Relaxed structures from a DFT study of P on Ti's site in PbTiO3 (P4mm)

They can include metastable forms and reference structures, such as a clean host or a free molecule. Learned potentials proposed many of the starting structures, and made any amorphous part.

A periodic cell (O36PPb12Ti11, charge -1), relaxed in r2SCAN:
60
Lattice="7.6846 -3.8423 4.4826 3.8423 7.6846 -4.4826 -3.8423 7.6846 4.4826" pbc="T T T"
Pb 3.974 7.624 -4.331
O 3.818 5.633 -2.752
Ti 5.767 5.644 -2.215
O 1.924 1.778 -0.712
O 1.907 5.703 -0.559
O 1.906 9.627 -0.588
O 5.712 5.646 -0.425
Pb 7.669 7.676 0.039
Pb 7.731 3.813 0.102
Pb 0.013 7.679 0.066
Pb 3.852 7.679 0.064
Pb -0.001 11.52 0.067
Pb 3.825 11.578 0.091
Pb 3.875 3.727 0.201
O 7.766 1.917 1.622
O 7.702 5.81 1.639
O 5.736 7.691 1.601
O 0.01 9.568 1.639
O 1.896 11.479 1.648
O 1.859 -0.307 1.7
O 4.136 1.926 1.692
O 9.654 3.847 1.745
O 5.883 3.851 1.736
O 3.816 5.692 1.725
O 0.005 5.776 1.67
O 1.948 7.677 1.664
O 3.845 9.605 1.652
O 5.887 -0.038 1.768
O -0.002 2.044 1.809
O 1.802 3.841 1.86
Ti 5.761 5.756 2.078
Ti 9.576 5.756 2.14
Ti 1.927 9.598 2.114
Ti 5.761 9.614 2.104
Ti 5.879 1.903 2.193
Ti 9.647 1.877 2.163
P 1.62 2.205 2.187
Ti 1.897 5.81 2.186
O 1.658 2.117 3.771
O -2.031 5.78 3.764
O 5.797 5.802 3.842
O 5.864 -1.934 3.926
O 1.897 5.802 3.938
O 1.975 9.649 3.866
O 5.821 9.594 3.858
O 5.889 1.859 3.987
Pb 7.631 0.037 4.504
Pb 3.806 3.839 4.505
Pb 3.832 7.661 4.571
Pb -0.159 7.8 4.802
O 3.802 1.9 6.022
O 5.746 3.819 6.015
O 5.744 -0.001 6.084
O 1.932 3.823 6.129
O 3.843 5.691 6.074
O 5.724 7.649 6.141
O 0.025 5.694 6.337
Ti 5.749 1.916 6.495
Ti 5.764 5.722 6.516
Ti 1.943 5.748 6.646

A periodic cell (O36PPb12Ti11, atomic moments summing to 0.8 μB), relaxed in r2SCAN:
60
Lattice="7.6846 -3.8423 4.4826 3.8423 7.6846 -4.4826 -3.8423 7.6846 4.4826" pbc="T T T"
Pb 3.955 7.613 -4.367
O 3.831 5.676 -2.78
Ti 5.753 5.718 -2.251
O 1.931 1.862 -0.665
O 1.91 5.706 -0.577
O 1.906 9.628 -0.613
O 5.725 5.723 -0.475
Pb 7.66 7.681 0.048
Pb 3.882 3.733 0.14
Pb 7.724 3.817 0.101
Pb 0.001 7.682 0.073
Pb 3.826 7.659 0.089
Pb -0.007 11.515 0.083
Pb 3.797 11.595 0.156
O 7.742 1.929 1.641
O 5.727 7.685 1.623
O 1.881 -0.189 1.684
O 4.024 1.923 1.683
O 5.846 3.849 1.699
O 9.674 3.859 1.718
O 0.027 5.715 1.65
O 3.8 5.679 1.697
O 7.69 5.796 1.674
O 1.935 7.675 1.701
O 0.015 9.581 1.653
O 3.844 9.603 1.667
O 1.908 11.5 1.67
O 5.854 -0.031 1.752
O 0.096 1.979 1.805
O 1.861 3.727 1.837
Ti 9.632 1.892 2.142
Ti 5.738 5.75 2.09
Ti 9.547 5.758 2.119
Ti 1.931 9.61 2.133
Ti 5.76 9.605 2.137
Ti 5.812 1.911 2.155
P 1.589 2.228 2.223
Ti 1.901 5.823 2.161
O 1.777 2.002 3.715
O -1.962 5.728 3.804
O 5.852 -1.93 3.925
O 5.854 1.878 3.944
O 1.909 5.766 3.907
O 5.766 5.76 3.852
O 1.961 9.644 3.889
O 5.798 9.594 3.888
Pb 7.595 0.072 4.427
Pb 3.834 3.848 4.551
Pb 3.829 7.664 4.581
Pb -0.117 7.779 4.735
O 5.795 -0.027 6.086
O 3.823 1.876 6.085
O 1.936 3.816 6.148
O 5.776 3.807 6.087
O 3.849 5.702 6.114
O 5.736 7.658 6.151
O 0.015 5.712 6.279
Ti 5.768 1.896 6.53
Ti 1.941 5.743 6.644
Ti 5.773 5.737 6.558

A periodic cell (O36PPb12Ti11, charge +1), relaxed in r2SCAN:
60
Lattice="7.6846 -3.8423 4.4826 3.8423 7.6846 -4.4826 -3.8423 7.6846 4.4826" pbc="T T T"
O 3.896 5.701 -2.833
Ti 5.765 5.625 -2.261
O 1.881 1.96 -0.742
O 1.979 5.779 -0.663
O 1.998 9.563 -0.63
O 5.78 5.632 -0.509
Pb 0.164 3.825 0.135
Pb 7.651 3.84 0.075
Pb -0.002 7.682 0.078
Pb 3.786 7.655 0.136
Pb 7.728 7.656 0.112
Pb 0.012 11.507 0.055
Pb 3.843 11.485 0.069
Pb 3.653 3.794 0.178
O 9.754 3.863 1.614
O 0 9.602 1.63
O 5.632 0.053 1.705
O 0.494 1.899 1.721
O 3.271 1.894 1.73
O 7.688 1.968 1.742
O 5.611 3.782 1.734
O 1.885 4.113 1.684
O -0.04 5.879 1.681
O 1.891 7.73 1.666
O 5.83 7.654 1.721
O 3.854 9.563 1.736
O 1.949 11.474 1.681
O 7.705 5.654 1.753
O 3.833 5.864 1.81
O 1.883 -0.073 1.902
Ti 9.683 1.916 2.071
Ti 9.552 5.726 2.111
Ti 5.87 1.913 2.154
Ti 1.876 5.832 2.228
Ti 5.693 5.753 2.166
Ti 1.891 9.587 2.18
Ti 5.766 9.574 2.156
P 1.884 1.451 2.283
O 1.898 1.672 3.799
O -1.912 5.755 3.847
O 5.83 -2.013 3.869
O 5.735 1.905 3.906
O 5.733 5.76 3.928
O 1.825 9.569 3.949
O 5.836 9.652 3.915
O 1.815 5.873 4.023
Pb 7.694 11.486 4.448
Pb 3.817 3.8 4.523
Pb 0.002 7.623 4.532
Pb 3.819 7.653 4.551
O 3.846 1.866 6.108
O 1.931 3.803 6.135
O 5.673 3.842 6.097
O 3.783 5.81 6.081
O 5.75 7.714 6.07
O 5.869 -0.081 6.156
O -0.036 5.719 6.189
Ti 5.742 5.769 6.492
Ti 5.778 1.911 6.567
Ti 1.909 5.74 6.581

A periodic cell (O69PPb23Ti22, charge +1), relaxed in r2SCAN:
115
Lattice="-11.5269 3.8423 0 0 -11.5269 4.4826 -3.8423 7.6846 8.9651" pbc="T T T"
O -9.608 -0.016 1.64
O -3.818 -1.855 1.68
O -5.756 0.031 1.671
O -1.817 0.062 1.669
O -11.518 1.91 1.668
O -7.719 1.91 1.656
O -3.843 1.987 1.725
O -9.623 3.797 1.891
Ti -9.603 -1.931 2.082
Ti -5.761 -1.908 2.145
Ti -1.91 -1.913 2.132
Ti -5.822 1.927 2.12
Ti -2.01 1.934 2.123
Ti -9.621 1.821 2.164
O -9.612 -5.764 3.751
O -9.596 -1.884 3.833
O -9.614 5.561 3.782
O -1.938 -5.762 3.938
O -5.74 -1.892 3.9
O -1.948 -1.927 3.889
O -9.618 1.821 3.912
O -5.792 1.937 3.869
O -1.901 1.921 3.869
O -5.828 -5.813 3.958
Pb -7.663 -7.727 4.474
Pb -3.792 -7.68 4.532
Pb -11.346 -3.832 4.638
Pb -3.843 -3.79 4.577
Pb -11.525 0.009 4.607
Pb -7.684 0.002 4.602
Pb -3.862 0.004 4.613
Pb -11.568 3.817 4.633
Pb -7.644 3.818 4.612
Pb -3.835 3.838 4.607
Pb -7.835 -3.831 4.653
O -5.886 -7.657 6.113
O -9.6 -3.545 6.138
O -1.781 -7.727 6.16
O -11.004 -5.764 6.186
O -8.231 -5.776 6.177
O -3.839 -5.839 6.208
O -5.87 -3.906 6.183
O -1.988 -3.844 6.186
O -3.868 -1.956 6.162
O -11.532 -1.799 6.232
O -7.656 -1.812 6.214
O -5.708 0.017 6.199
O -9.602 0.053 6.156
O -11.551 1.915 6.217
O -7.666 1.921 6.196
O -3.834 1.953 6.182
O -13.483 3.833 6.197
O -9.605 3.836 6.182
O -5.756 3.849 6.191
O -11.52 5.737 6.178
O -7.686 5.752 6.163
O -13.426 7.678 6.156
Ti -5.663 -5.785 6.582
Ti -1.857 -5.76 6.628
Ti -5.786 -1.917 6.632
Ti -9.597 1.931 6.644
Ti -9.597 5.747 6.647
Ti -13.447 5.765 6.638
Ti -5.763 5.773 6.617
Ti -1.937 -1.931 6.656
Ti -9.582 -1.834 6.725
Ti -5.76 1.923 6.655
P -9.616 -6.208 6.754
O -5.787 -5.804 8.332
O -13.414 -1.957 8.382
O -5.78 -1.935 8.388
O -13.472 1.916 8.414
O -9.571 1.93 8.403
O -5.77 1.933 8.415
O -13.447 5.782 8.395
O -9.569 5.784 8.406
O -5.739 5.828 8.383
O -13.452 9.645 8.355
O -9.579 -1.881 8.518
Pb -3.846 -3.845 9.044
Pb -3.868 7.647 8.979
Pb -11.519 7.676 9.03
Pb -7.704 7.659 9.047
Pb -11.507 -3.855 9.051
Pb -7.678 -3.841 9.054
Pb -11.49 -0.01 9.062
Pb -7.68 0.007 9.11
Pb -3.87 0.008 9.057
Pb -11.497 3.843 9.064
Pb -7.684 3.817 9.104
Pb -3.873 3.828 9.053
O -3.844 -5.767 10.64
O -9.6 -3.875 10.641
O -5.763 -3.848 10.638
O -3.863 -1.935 10.594
O -13.441 -0.02 10.594
O -11.494 1.935 10.618
O -3.856 1.933 10.646
O -13.447 3.855 10.586
O -11.505 5.778 10.628
O -11.519 -1.927 10.651
O -7.666 -1.937 10.69
O -9.598 0.011 10.697
O -5.767 -0.002 10.702
O -7.685 1.925 10.712
O -9.569 3.856 10.689
O -5.772 3.856 10.674
Ti -13.444 1.918 10.988
Ti -13.44 -1.922 11.073
Ti -9.597 -1.927 11.07
Ti -5.741 -1.923 11.126
Ti -5.758 1.92 11.144
Ti -9.615 1.929 11.152
O -9.624 -1.898 12.844
O -5.692 -1.958 12.898

A periodic cell (O69PPb23Ti22, charge -1), relaxed in r2SCAN:
115
Lattice="-11.5269 3.8423 0 0 -11.5269 4.4826 -3.8423 7.6846 8.9651" pbc="T T T"
Pb -11.408 3.794 0.176
O -3.823 -1.916 1.688
O -9.608 -0.074 1.66
O -5.732 -0.025 1.692
O -1.847 0.006 1.737
O -11.56 1.784 1.732
O -3.826 1.877 1.7
O -9.66 3.538 1.687
O -7.662 1.83 1.796
Ti -9.601 -1.962 2.146
Ti -5.756 -1.93 2.144
Ti -1.909 -1.935 2.163
Ti -9.607 1.807 2.241
Ti -5.766 1.907 2.178
Ti -1.958 1.92 2.184
O -9.601 -5.817 3.789
O -1.897 -5.802 3.89
O -5.72 -5.715 3.863
O -9.635 -1.96 3.908
O -5.76 -1.951 3.905
O -1.919 -1.939 3.922
O -5.75 1.886 3.94
O -1.959 1.93 3.94
O -9.627 1.854 4.031
Pb -11.62 -3.781 4.523
Pb -3.883 -7.699 4.604
Pb -3.84 -3.835 4.594
Pb -11.536 0.019 4.595
Pb -7.689 -0.032 4.593
Pb -3.845 -0.007 4.602
Pb -3.863 3.842 4.604
Pb -11.515 3.865 4.571
Pb -7.696 3.867 4.568
Pb -7.644 -3.955 4.675
Pb -7.833 -7.554 4.801
O -3.791 -5.755 6.124
O -7.689 1.936 6.13
O -9.615 3.88 6.124
O -7.715 5.775 6.128
O -1.941 -7.683 6.161
O -7.388 -5.726 6.162
O -5.657 -3.813 6.21
O -1.922 -3.831 6.185
O -7.708 -1.984 6.2
O -11.534 -1.912 6.163
O -3.83 -1.871 6.186
O -9.604 -0.005 6.192
O -5.803 -0.011 6.164
O -11.531 1.929 6.167
O -3.857 1.899 6.188
O -13.428 3.849 6.16
O -5.787 3.837 6.152
O -11.529 5.781 6.178
O -13.48 7.683 6.195
O -5.67 -7.72 6.279
O -11.525 -5.628 6.327
O -9.731 -3.85 6.33
Ti -1.912 -5.763 6.627
Ti -5.759 -1.928 6.633
Ti -1.917 -1.912 6.626
Ti -9.604 1.943 6.569
Ti -5.779 1.916 6.605
Ti -13.453 5.763 6.624
Ti -9.618 5.798 6.637
Ti -5.765 5.774 6.585
Ti -5.662 -5.772 6.718
P -9.903 -5.469 6.677
Ti -9.615 -1.885 6.657
O -9.837 -5.542 8.255
O -9.594 1.943 8.33
O -5.766 5.759 8.347
O -13.472 -1.922 8.385
O -9.623 -1.892 8.413
O -5.771 -1.913 8.39
O -13.437 1.934 8.389
O -5.793 1.912 8.365
O -13.447 5.744 8.377
O -9.595 5.781 8.391
O -13.51 9.581 8.362
O -5.716 -5.76 8.507
Pb -3.856 -0.001 9.049
Pb -11.547 -3.815 9.087
Pb -7.702 -3.831 9.07
Pb -3.854 -3.849 9.061
Pb -11.521 0.001 9.072
Pb -7.689 -0.005 9.072
Pb -7.67 3.844 9.056
Pb -3.841 3.829 9.068
Pb -11.513 3.852 9.051
Pb -11.514 7.702 9.101
Pb -7.657 7.678 9.088
O -3.858 -1.913 10.612
O -13.456 -0.012 10.596
O -5.771 -0.004 10.64
O -11.509 1.927 10.602
O -7.686 1.903 10.62
O -3.853 1.898 10.649
O -13.448 3.838 10.608
O -9.584 3.845 10.621
O -3.852 -5.755 10.651
O -9.614 -3.827 10.66
O -5.776 -3.831 10.655
O -11.531 -1.904 10.694
O -7.688 -1.921 10.663
O -9.601 0.001 10.653
O -5.806 3.816 10.653
O -11.515 5.748 10.663
Ti -13.447 1.907 11.019
Ti -13.456 -1.925 11.096
Ti -9.616 -1.901 11.14
Ti -5.763 -1.922 11.109
Ti -9.598 1.928 11.082
Ti -5.77 1.915 11.09
O -9.585 -1.936 12.893
O -5.732 -1.889 12.871

A periodic cell (O69PPb23Ti22, atomic moments summing to 0.8 μB), relaxed in r2SCAN:
115
Lattice="-11.5269 3.8423 0 0 -11.5269 4.4826 -3.8423 7.6846 8.9651" pbc="T T T"
Pb -11.423 3.786 0.116
O -3.826 -1.903 1.668
O -9.611 -0.05 1.66
O -5.745 -0.013 1.677
O -1.848 0.02 1.685
O -11.551 1.835 1.676
O -7.679 1.863 1.731
O -3.835 1.893 1.696
O -9.645 3.661 1.659
Ti -9.602 -1.945 2.131
Ti -5.757 -1.925 2.128
Ti -1.912 -1.924 2.125
Ti -5.785 1.91 2.146
Ti -1.98 1.922 2.135
Ti -9.616 1.873 2.173
O -9.728 5.875 3.715
O -9.608 -5.77 3.808
O -1.884 -5.808 3.869
O -5.726 -5.736 3.861
O -9.638 -1.969 3.894
O -5.754 -1.939 3.888
O -1.907 -1.929 3.885
O -5.779 1.898 3.908
O -1.955 1.932 3.887
O -9.628 1.882 3.954
Pb -11.63 -3.754 4.435
Pb -7.7 3.859 4.538
Pb -3.895 -7.688 4.573
Pb -7.633 -3.951 4.6
Pb -3.836 -3.843 4.574
Pb -11.532 0.027 4.563
Pb -7.682 -0.02 4.56
Pb -3.851 -0.011 4.58
Pb -11.532 3.842 4.56
Pb -3.871 3.843 4.579
Pb -7.796 -7.588 4.722
O -1.897 -7.706 6.124
O -3.801 -5.779 6.127
O -7.507 -5.738 6.136
O -11.512 -1.951 6.124
O -5.8 -0.015 6.144
O -11.527 1.926 6.143
O -7.694 1.93 6.12
O -13.435 3.842 6.144
O -5.788 3.837 6.137
O -9.612 3.876 6.12
O -7.712 5.776 6.118
O -5.712 -7.711 6.212
O -5.684 -3.83 6.159
O -1.905 -3.847 6.16
O -7.716 -1.993 6.16
O -3.831 -1.898 6.159
O -9.604 -0.003 6.175
O -3.856 1.904 6.16
O -11.527 5.777 6.151
O -13.47 7.685 6.16
O -11.434 -5.699 6.286
O -9.668 -3.939 6.293
Ti -1.912 -5.772 6.598
Ti -9.614 -1.865 6.613
Ti -5.768 -1.936 6.598
Ti -1.919 -1.922 6.609
Ti -5.779 1.915 6.591
Ti -9.602 1.953 6.572
Ti -13.452 5.757 6.601
Ti -9.617 5.791 6.629
Ti -5.775 5.766 6.58
Ti -5.725 -5.771 6.655
P -9.928 -5.446 6.692
O -9.598 1.943 8.329
O -5.777 5.759 8.338
O -5.741 -5.756 8.433
O -13.447 -1.936 8.355
O -9.625 -1.891 8.364
O -5.776 -1.932 8.354
O -13.439 1.924 8.367
O -5.787 1.911 8.351
O -13.447 5.75 8.355
O -9.595 5.78 8.383
O -13.498 9.576 8.361
Pb -3.855 -3.85 9.046
Pb -3.848 -0.004 9.031
Pb -7.675 3.848 9.044
Pb -3.838 3.825 9.048
Pb -11.519 3.853 9.047
Pb -11.576 -3.788 9.104
Pb -7.676 -3.826 9.051
Pb -11.524 0.006 9.066
Pb -7.686 -0.005 9.057
Pb -11.529 7.699 9.078
Pb -7.67 7.675 9.056
O -3.853 -5.762 10.634
O -9.613 -3.832 10.634
O -5.774 -3.836 10.634
O -7.685 -1.922 10.647
O -3.854 -1.916 10.603
O -13.457 -0.01 10.612
O -9.602 -0.001 10.637
O -5.764 -0.007 10.628
O -11.513 1.929 10.609
O -7.684 1.907 10.613
O -3.85 1.9 10.632
O -13.451 3.842 10.594
O -9.585 3.845 10.622
O -5.791 3.827 10.637
O -11.534 -1.916 10.664
O -11.52 5.753 10.651
Ti -13.449 1.916 11.032
Ti -13.462 -1.919 11.091
Ti -9.607 -1.912 11.117
Ti -5.758 -1.925 11.098
Ti -9.598 1.923 11.072
Ti -5.767 1.92 11.064
O -9.581 -1.943 12.869
O -5.723 -1.896 12.86

A periodic cell (O36PPb12Ti11, charge +1), relaxed in r2SCAN:
60
Lattice="7.6846 -3.8423 4.4826 3.8423 7.6846 -4.4826 -3.8423 7.6846 4.4826" pbc="T T T"
O 3.863 5.826 -2.806
Ti 5.751 5.747 -2.319
O 1.916 1.927 -0.711
O 1.932 5.711 -0.592
O 5.76 5.796 -0.569
O 1.957 9.617 -0.583
Pb 0.026 0.057 0.091
Pb 0.012 3.801 0.077
Pb 3.785 3.805 0.091
Pb 7.665 3.855 0.134
Pb -0.008 7.668 0.088
Pb 3.844 7.686 0.09
Pb 7.659 7.681 0.106
Pb 3.842 11.521 0.083
Pb -0.009 11.559 0.09
O 0.008 9.609 1.624
O 5.697 0.036 1.682
O 1.89 0.291 1.727
O 0.193 1.938 1.736
O 7.645 1.937 1.74
O 1.897 3.579 1.714
O 5.703 3.828 1.699
O 9.626 3.869 1.695
O 0.009 5.701 1.656
O 3.794 5.705 1.692
O 7.68 5.75 1.742
O 1.901 7.659 1.736
O 5.716 7.684 1.704
O 3.816 9.601 1.695
O 1.904 11.561 1.749
O 3.587 1.934 1.767
Ti 9.608 1.929 2.128
Ti 1.897 5.773 2.141
P 1.895 1.932 2.168
Ti 5.729 1.928 2.159
Ti 5.726 5.761 2.158
Ti 9.607 5.772 2.152
Ti 1.896 9.608 2.157
Ti 5.734 9.616 2.187
O 1.871 1.945 3.72
O 5.767 -1.908 3.9
O 5.719 1.914 3.904
O 1.882 5.728 3.888
O -1.924 5.819 3.885
O 5.734 5.764 3.913
O 1.858 9.608 3.917
O 5.73 9.622 3.939
Pb 3.786 3.824 4.558
Pb -0.071 7.738 4.577
Pb 3.794 7.71 4.582
O 5.762 3.824 6.114
O 3.797 5.785 6.133
O 5.764 7.717 6.116
O 5.769 -0.018 6.172
O 3.807 1.907 6.182
O 1.869 3.849 6.173
O -0.052 5.835 6.176
Ti 5.745 5.768 6.512
Ti 5.75 1.926 6.606
Ti 1.889 5.78 6.62

A periodic cell (O36PPb12Ti11, charge +1), relaxed in HSE06:
60
Lattice="7.6846 -3.8423 4.4826 3.8423 7.6846 -4.4826 -3.8423 7.6846 4.4826" pbc="T T T"
O 3.898 5.702 -2.839
Ti 5.768 5.617 -2.262
O 1.873 1.949 -0.772
O 1.989 5.789 -0.693
O 1.97 9.559 -0.655
O 5.779 5.606 -0.545
Pb 7.644 3.833 0.1
Pb -0.016 7.687 0.107
Pb 7.721 7.67 0.141
Pb 0.001 11.507 0.084
Pb 3.858 11.486 0.101
Pb 0.157 3.833 0.179
Pb 3.658 3.8 0.222
Pb 3.801 7.662 0.163
O 9.75 3.873 1.608
O -0.004 9.602 1.633
O 5.642 0.065 1.698
O 0.512 1.889 1.708
O 3.247 1.894 1.71
O 7.704 1.967 1.741
O 5.616 3.766 1.736
O 1.881 4.155 1.665
O 7.685 5.654 1.742
O -0.049 5.885 1.69
O 1.892 7.734 1.657
O 5.827 7.651 1.72
O 3.861 9.567 1.73
O 1.946 11.47 1.675
O 3.839 5.864 1.8
O 1.89 -0.092 1.927
Ti 9.692 1.922 2.082
Ti 9.511 5.723 2.125
Ti 5.907 1.912 2.175
Ti 1.878 5.849 2.228
Ti 5.686 5.752 2.172
Ti 1.891 9.589 2.176
Ti 5.766 9.573 2.157
P 1.884 1.434 2.284
O 5.826 -2.009 3.828
O 1.899 1.675 3.794
O -1.918 5.767 3.816
O 5.761 1.89 3.888
O 5.724 5.766 3.897
O 1.835 9.57 3.906
O 5.837 9.654 3.88
O 1.81 5.872 3.993
Pb 7.681 11.48 4.478
Pb 3.823 3.799 4.553
Pb 0.023 7.614 4.565
Pb 3.829 7.646 4.573
O 3.845 1.866 6.104
O 1.938 3.802 6.13
O 5.67 3.844 6.095
O 3.78 5.81 6.076
O 5.752 7.716 6.074
O 5.862 -0.092 6.159
O -0.032 5.713 6.181
Ti 5.74 5.769 6.503
Ti 5.774 1.916 6.575
Ti 1.91 5.74 6.584

A periodic cell (O36PPb12Ti11, net moment 1 μB), relaxed in HSE06:
60
Lattice="7.6846 -3.8423 4.4826 3.8423 7.6846 -4.4826 -3.8423 7.6846 4.4826" pbc="T T T"
Pb 3.951 7.598 -4.326
O 3.821 5.671 -2.779
Ti 5.756 5.709 -2.251
O 1.937 1.849 -0.68
O 1.902 5.71 -0.609
O 1.89 9.632 -0.644
O 5.725 5.715 -0.507
Pb 7.725 3.818 0.127
Pb -0.011 7.689 0.103
Pb 3.839 7.656 0.109
Pb 7.647 7.686 0.075
Pb -0.014 11.506 0.116
Pb 3.898 3.735 0.171
Pb 3.808 11.593 0.177
O 7.743 1.927 1.636
O 0.022 5.728 1.648
O 5.729 7.681 1.62
O 1.889 -0.227 1.668
O 4.061 1.921 1.666
O 5.848 3.854 1.693
O 9.667 3.863 1.712
O 3.799 5.691 1.695
O 7.692 5.798 1.668
O 1.934 7.677 1.694
O 0.011 9.58 1.66
O 3.844 9.601 1.662
O 1.911 11.5 1.664
O 5.865 -0.036 1.752
O 0.08 1.988 1.8
O 1.856 3.746 1.835
Ti 5.739 5.749 2.097
Ti 9.536 5.762 2.127
Ti 1.934 9.61 2.133
Ti 5.759 9.605 2.135
Ti 5.822 1.909 2.157
Ti 9.63 1.892 2.151
P 1.572 2.247 2.227
Ti 1.898 5.833 2.167
O 1.771 2.011 3.723
O -1.972 5.719 3.772
O 5.77 5.759 3.82
O 1.971 9.651 3.849
O 5.86 -1.929 3.895
O 5.867 1.874 3.916
O 1.909 5.786 3.875
O 5.799 9.594 3.851
Pb 7.575 0.094 4.448
Pb 3.836 3.845 4.579
Pb 3.84 7.658 4.613
Pb -0.11 7.767 4.773
O 5.782 -0.023 6.071
O 3.82 1.879 6.08
O 1.942 3.814 6.149
O 5.767 3.806 6.09
O 3.853 5.696 6.112
O 5.732 7.653 6.154
O 0.027 5.699 6.281
Ti 5.759 1.896 6.54
Ti 5.771 5.735 6.581
Ti 1.948 5.743 6.654

A periodic cell (O36PPb12Ti11, charge -1), relaxed in HSE06:
60
Lattice="7.6846 -3.8423 4.4826 3.8423 7.6846 -4.4826 -3.8423 7.6846 4.4826" pbc="T T T"
Pb 3.976 7.616 -4.288
O 3.811 5.626 -2.757
Ti 5.768 5.623 -2.207
O 1.919 1.794 -0.743
O 1.904 5.696 -0.597
O 1.892 9.635 -0.623
O 5.713 5.646 -0.453
Pb 7.738 3.828 0.132
Pb 0.004 7.678 0.096
Pb 3.853 7.672 0.096
Pb 7.667 7.677 0.075
Pb -0.009 11.516 0.1
Pb 3.838 11.577 0.118
Pb 3.879 3.728 0.245
O 7.774 1.92 1.614
O 7.703 5.813 1.64
O 5.734 7.69 1.597
O 0.007 9.568 1.634
O 3.844 9.603 1.643
O 1.9 11.474 1.644
O 1.861 -0.357 1.696
O 4.187 1.929 1.694
O 5.895 3.855 1.732
O 9.655 3.853 1.747
O 3.811 5.695 1.729
O 0 5.782 1.664
O 1.945 7.678 1.661
O 5.9 -0.043 1.775
O -0.014 2.061 1.808
O 1.788 3.853 1.859
Ti 5.759 5.753 2.084
Ti 9.569 5.764 2.144
Ti 1.927 9.595 2.116
Ti 5.757 9.616 2.106
Ti 5.903 1.901 2.201
Ti 9.649 1.875 2.165
P 1.605 2.22 2.172
Ti 1.888 5.817 2.189
O 1.647 2.123 3.74
O -2.033 5.767 3.733
O 5.794 5.796 3.808
O 1.977 9.645 3.828
O 5.819 9.598 3.821
O 5.877 -1.938 3.895
O 1.892 5.817 3.901
O 5.899 1.866 3.962
Pb 7.612 0.054 4.525
Pb 3.807 3.837 4.538
Pb 3.83 7.654 4.601
Pb -0.16 7.806 4.851
O 3.798 1.899 6.02
O 5.745 3.817 6.02
O 5.739 0.003 6.072
O 1.935 3.822 6.123
O 3.845 5.688 6.067
O 5.722 7.645 6.133
O 0.033 5.683 6.343
Ti 5.745 1.918 6.505
Ti 5.762 5.722 6.524
Ti 1.948 5.745 6.653

A periodic cell (O36PPb12Ti11, net moment 1 μB), relaxed in HSE06:
60
Lattice="7.6846 -3.8423 4.4826 3.8423 7.6846 -4.4826 -3.8423 7.6846 4.4826" pbc="T T T"
O 3.91 5.677 -2.842
Ti 5.765 5.619 -2.249
O 1.857 1.942 -0.783
O 1.983 5.775 -0.689
O 5.756 5.595 -0.534
O 2.024 9.592 -0.532
Pb 7.691 3.863 0.142
Pb 0.012 7.714 0.086
Pb 0.037 11.473 0.065
Pb 3.835 11.468 0.105
Pb 3.654 3.814 0.231
Pb 0.141 3.866 0.18
Pb 7.758 7.633 0.189
Pb 3.804 7.663 0.167
O 9.708 3.769 1.577
O 1.916 7.731 1.648
O -0.001 9.596 1.623
O 5.618 0.054 1.693
O 0.474 1.883 1.719
O 3.213 1.89 1.702
O 7.694 1.913 1.735
O 5.601 3.738 1.727
O 1.854 4.148 1.674
O 7.649 5.654 1.693
O -0.029 5.931 1.681
O 5.814 7.663 1.72
O 3.871 9.578 1.734
O 1.952 11.475 1.685
O 3.841 5.842 1.775
O 1.857 -0.088 1.959
Ti 9.691 1.909 2.075
Ti 5.743 5.739 2.14
Ti 5.777 9.573 2.142
Ti 5.903 1.898 2.16
Ti 9.655 5.715 2.181
Ti 1.894 5.854 2.221
Ti 1.899 9.586 2.153
P 1.857 1.439 2.297
O 5.827 -2.008 3.825
O 1.866 1.717 3.796
O -1.92 5.787 3.812
O 5.768 1.899 3.876
O 5.753 5.765 3.87
O 1.814 9.542 3.883
O 5.864 9.635 3.866
O 1.813 5.894 3.984
Pb 3.83 3.797 4.541
Pb 7.666 11.423 4.477
Pb 0.018 7.612 4.553
Pb 3.842 7.644 4.552
O 5.758 7.697 6.041
O 5.844 0.023 6.141
O 3.834 1.907 6.093
O 1.933 3.818 6.128
O 5.668 3.862 6.056
O 3.773 5.822 6.058
O -0.039 5.728 6.191
Ti 5.735 5.766 6.492
Ti 5.782 1.918 6.56
Ti 1.905 5.739 6.576

A periodic cell (O36PPb12Ti11, charge +1), relaxed in DD-RSH-CAM:
60
Lattice="7.6846 -3.8423 4.4826 3.8423 7.6846 -4.4826 -3.8423 7.6846 4.4826" pbc="T T T"
O 3.897 5.704 -2.84
Ti 5.767 5.616 -2.264
O 1.867 1.958 -0.791
O 1.995 5.786 -0.708
O 1.955 9.557 -0.661
O 5.785 5.599 -0.559
Pb 7.635 3.838 0.107
Pb -0.018 7.684 0.125
Pb -0.001 11.511 0.098
Pb 3.857 11.487 0.115
Pb 0.166 3.828 0.208
Pb 3.647 3.797 0.247
Pb 3.802 7.661 0.174
Pb 7.718 7.678 0.154
O 9.741 3.881 1.609
O -0.003 9.6 1.633
O 5.653 0.073 1.698
O 0.532 1.875 1.703
O 3.219 1.883 1.702
O 7.718 1.965 1.74
O 5.628 3.76 1.744
O 1.882 4.178 1.654
O 7.67 5.66 1.74
O -0.05 5.89 1.702
O 1.894 7.735 1.66
O 5.822 7.653 1.724
O 3.863 9.573 1.723
O 1.946 11.471 1.676
O 3.841 5.865 1.804
O 1.89 -0.107 1.931
Ti 9.695 1.925 2.08
Ti 9.484 5.724 2.132
Ti 5.937 1.912 2.187
Ti 5.684 5.753 2.177
Ti 1.878 5.862 2.231
Ti 1.893 9.592 2.171
Ti 5.767 9.575 2.154
P 1.881 1.408 2.281
O 5.816 -2.016 3.804
O 1.897 1.642 3.78
O -1.924 5.771 3.801
O 5.777 1.89 3.888
O 5.72 5.767 3.89
O 1.846 9.569 3.887
O 5.843 9.66 3.865
O 1.809 5.888 3.986
Pb 7.672 11.484 4.488
Pb 3.829 3.8 4.568
Pb 0.032 7.617 4.578
Pb 3.835 7.641 4.584
O 3.843 1.871 6.101
O 1.938 3.802 6.124
O 5.672 3.844 6.091
O 3.781 5.805 6.07
O 5.757 7.718 6.07
O 5.853 -0.098 6.166
O -0.031 5.712 6.173
Ti 5.739 5.773 6.499
Ti 5.774 1.917 6.575
Ti 1.909 5.74 6.575
